Computed properties of MgZnPb2Br8 (C2/m)

This crystal was modelled from MgPbBr4 (P2/m) by replacing 50% of the Mg by Zn in an ordered pattern.

r2SCAN+D3(BJ): meta-GGA DFT (our DFT code), gave the structure
HSE06+D3(BJ): hybrid DFT (our DFT code), relaxed for itself
rVV10: plane-wave DFT (our DFT code), relaxed for itself

Computing times, on virtual CPUs of a shared AMD EPYC server
Method | k-points | One run
r2SCAN+D3(BJ) (our DFT code) | 4×4×4 | 67 s on 1 CPU
r2SCAN+D3(BJ) (GPAW) | 4×4×4 | not given
rVV10 (our DFT code) | 4×4×4 | 42 s on 1 CPU
OFR2 (VASP) | 4×4×4 | not given
r2SCAN (VASP) | 4×4×4 | not given
M06-2X (VASP) | 2×2×2 | not given
HSE06+D3(BJ) (our DFT code) | 2×2×2 | 51 s on 1 CPU
One run is the wall time to compute the 12-atom cell from scratch, at fixed geometry with those k-points, plus any analysis of its bands, orbitals and charges, which differs between methods. Semilocal runs correct the energies, forces and stresses of HSE06+D3(BJ) (our DFT code) for a coarse k-mesh, and a single run's time leaves them out.

Spin-orbit coupling is left out of the properties listed below, though the crystal holds Pb. The formation energy's elemental references include the Br2 molecule. HSE06+D3(BJ) (our DFT code): In tests on layered crystals, this functional made a layer's own lattice about 1% too small, and put the layers about 3% too close. The HSE06+D3(BJ) k-mesh is coarse, which can put its gap about 0.05 eV off.

data_MgZnPb2Br8
_symmetry_space_group_name_H-M 'C2/m'
_symmetry_Int_Tables_number 12
_cell_length_a 12.553
_cell_length_b 7.984
_cell_length_c 9.442
_cell_angle_alpha 90
_cell_angle_beta 129.11
_cell_angle_gamma 90
loop_
_atom_site_label
_atom_site_fract_x
_atom_site_fract_y
_atom_site_fract_z
Zn1 0 0.5 0.5
Mg1 0 0 0.5
Br1 0.3155 0.2453 0.3665
Br2 0.4824 0 0.2054
Br3 0.0188 0 0.8004
Pb1 0.25 0.25 0

Property | Method and value
Band gap (eV) | r2SCAN+D3(BJ) gives 3.05, HSE06+D3(BJ) gives 3.43, rVV10 gives 2.32
Formation energy (eV/atom) | r2SCAN+D3(BJ) gives −1.338, HSE06+D3(BJ) gives −1.291, rVV10 gives −1.268
Volume per atom (Å³) | r2SCAN+D3(BJ) gives 30.59, HSE06+D3(BJ) gives 29.41, rVV10 gives 30.88
Bulk modulus (GPa) | HSE06+D3(BJ) gives 21, rVV10 gives 20

In r2SCAN+D3(BJ) the gap is indirect; the valence edge is mainly Br p; the conduction edge is mainly Pb p, Br p and Zn s. M06-2X typically makes a semiconductor's gap 2.3 eV too wide. The hybrid M06-2X in the program VASP disagrees on the band gap, giving 5.88 eV.

At 0 K, r2SCAN+D3(BJ) finds no imaginary vibration at the zone centre.